Relaxed structures: BaFe2S4

A uniaxial stress strained BaFe2S4 along [11-20]. Positive strain is tensile. Indices refer to the conventional cell of the ordered crystal (P6322). The atoms and the rest of the lattice relaxed, so that the only stress is the imposed one.

BaFe2S4 (P6322), spin-polarized, relaxed in PBEsol (GPAW):
{"group": "P6_322", "cell": {"a": 6.011, "c": 10.99}, "sites": [["Ba", "2b", 0, 0, 0.25], ["Fe", "4f", "1/3", "2/3", 0.0547], ["S", "2c", "1/3", "2/3", 0.25], ["S", "6g", 0, 0.3078, 0]]}

BaFe2S4 (P6322), -2% uniaxial strain along [11-20], spin-polarized, relaxed in PBEsol (GPAW):
{"group": "P2_1", "cell": {"a": 5.89, "b": 11.048, "c": 6.009, "beta": 119.31}, "sites": [["Ba", "2a", 0.0002, 0.25, 0.0007], ["Fe", "2a", 0.3293, 0.0556, 0.6646], ["Fe", "2a", 0.3354, 0.4444, 0.6646], ["S", "2a", 0.0071, 0.5013, 0.306], ["S", "2a", 0.2987, 0.9988, 0.3056], ["S", "2a", 0.3149, 0.4999, 0.0002], ["S", "2a", 0.3312, 0.25, 0.6621]]}

BaFe2S4 (P6322), -1% uniaxial strain along [11-20], spin-polarized, relaxed in PBEsol (GPAW):
{"group": "P2_1", "cell": {"a": 5.95, "b": 11.019, "c": 6.01, "beta": 119.64}, "sites": [["Ba", "2a", 0, 0.75, 0.9998], ["Fe", "2a", 0.3315, 0.0552, 0.6657], ["Fe", "2a", 0.3342, 0.4448, 0.6657], ["S", "2a", 0.0033, 0.5006, 0.307], ["S", "2a", 0.3035, 0.9995, 0.3067], ["S", "2a", 0.311, 0.4999, 0.0001], ["S", "2a", 0.3324, 0.25, 0.6647]]}

BaFe2S4 (P6322), +1% uniaxial strain along [11-20], spin-polarized, relaxed in PBEsol (GPAW):
{"group": "P2_1", "cell": {"a": 6.012, "b": 10.959, "c": 6.012, "beta": 119.35}, "sites": [["Ba", "2a", 0.0001, 0.25, 0.9999], ["Fe", "2a", 0.3327, 0.0542, 0.6654], ["Fe", "2a", 0.3345, 0.4458, 0.6673], ["S", "2a", 0.0028, 0.5003, 0.3113], ["S", "2a", 0.3056, 0, 0.3057], ["S", "2a", 0.3115, 0.4997, 0.003], ["S", "2a", 0.3337, 0.25, 0.6662]]}

BaFe2S4 (P6322), +2% uniaxial strain along [11-20], spin-polarized, relaxed in PBEsol (GPAW):
{"group": "C222_1", "cell": {"a": 6.131, "b": 10.356, "c": 10.926}, "sites": [["Ba", "4b", 0, 0.0005, 0.75], ["Fe", "8c", 0.0006, 0.3338, 0.9462], ["S", "4a", 0.1942, 0.5, 0], ["S", "4b", 0, 0.3332, 0.75], ["S", "8c", 0.1582, 0.1547, 0.0004]]}

BaFe2S4 (P6322), +2% uniaxial strain along [11-20], other dimensions held, spin-polarized, relaxed in PBEsol (GPAW):
{"group": "C222_1", "cell": {"a": 6.131, "b": 10.41, "c": 10.992}, "sites": [["Ba", "4b", 0, 0.0008, 0.25], ["Fe", "8c", 0.001, 0.3336, 0.4457], ["S", "4a", 0.1926, 0.5, 0.5], ["S", "4b", 0, 0.333, 0.25], ["S", "8c", 0.1588, 0.1553, 0.5001]]}
